Relaxed structures: GaAlN2

In GaAlN2, every Al atom was replaced by Sc or In. Each began in the structure of GaAlN2, and the atoms and the lattice relaxed within its symmetry.

GaAlN2 (R3m), relaxed in PBEsol (VASP):
{"group": "R3m", "cell": {"a": 3.138, "c": 15.366}, "sites": [["Al", "3a", 0, 0, 0.4997], ["Ga", "3a", 0, 0, 0.0002], ["N", "3a", 0, 0, 0.1275], ["N", "3a", 0, 0, 0.6226]]}

GaAlN2 (R3m), relaxed in PBE (GPAW):
{"group": "R3m", "cell": {"a": 3.186, "c": 15.62}, "sites": [["Al", "3a", 0, 0, 0.5003], ["Ga", "3a", 0, 0, 0.9997], ["N", "3a", 0, 0, 0.3787], ["N", "3a", 0, 0, 0.8714]]}

GaAlN2 (R3m), relaxed in revPBE+D3(BJ) (CP2K):
{"group": "R3m", "cell": {"a": 3.132, "c": 15.35}, "sites": [["Al", "3a", 0, 0, 0.5002], ["Ga", "3a", 0, 0, 0.9998], ["N", "3a", 0, 0, 0.3784], ["N", "3a", 0, 0, 0.8716]]}

GaScN2 (R3m), relaxed in PBEsol (VASP):
{"group": "R3m", "cell": {"a": 3.305, "c": 16.275}, "sites": [["Ga", "3a", 0, 0, 0.0009], ["N", "3a", 0, 0, 0.1207], ["N", "3a", 0, 0, 0.6292], ["Sc", "3a", 0, 0, 0.4993]]}

GaScN2 (R3m), relaxed in PBE (GPAW):
{"group": "R3m", "cell": {"a": 3.355, "c": 16.481}, "sites": [["Ga", "3a", 0, 0, 0.999], ["N", "3a", 0, 0, 0.3721], ["N", "3a", 0, 0, 0.8777], ["Sc", "3a", 0, 0, 0.5011]]}

GaInN2 (R3m), relaxed in PBEsol (VASP):
{"group": "R3m", "cell": {"a": 3.35, "c": 16.547}, "sites": [["Ga", "3a", 0, 0, 0.0009], ["In", "3a", 0, 0, 0.5006], ["N", "3a", 0, 0, 0.1169], ["N", "3a", 0, 0, 0.6316]]}

GaInN2 (R3m), relaxed in PBE (GPAW):
{"group": "R3m", "cell": {"a": 3.403, "c": 16.769}, "sites": [["Ga", "3a", 0, 0, 0.9993], ["In", "3a", 0, 0, 0.4998], ["N", "3a", 0, 0, 0.3693], ["N", "3a", 0, 0, 0.8816]]}

GaInN2 (R3m), relaxed in revPBE+D3(BJ) (CP2K):
{"group": "R3m", "cell": {"a": 3.372, "c": 16.672}, "sites": [["Ga", "3a", 0, 0, 0.9991], ["In", "3a", 0, 0, 0.4992], ["N", "3a", 0, 0, 0.3684], ["N", "3a", 0, 0, 0.8833]]}

GaScN2 (R3m), held on the lattice of GaAlN2, relaxed in PBEsol (VASP):
{"group": "R3m", "cell": {"a": 3.138, "c": 15.366}, "sites": [["Ga", "3a", 0, 0, 0.0005], ["N", "3a", 0, 0, 0.3697], ["N", "3a", 0, 0, 0.88], ["Sc", "3a", 0, 0, 0.4999]]}

GaScN2 (R3m), held on the lattice of GaAlN2, relaxed in PBE (GPAW):
{"group": "R3m", "cell": {"a": 3.186, "c": 15.62}, "sites": [["Ga", "3a", 0, 0, 0], ["N", "3a", 0, 0, 0.3717], ["N", "3a", 0, 0, 0.8779], ["Sc", "3a", 0, 0, 0.5004]]}
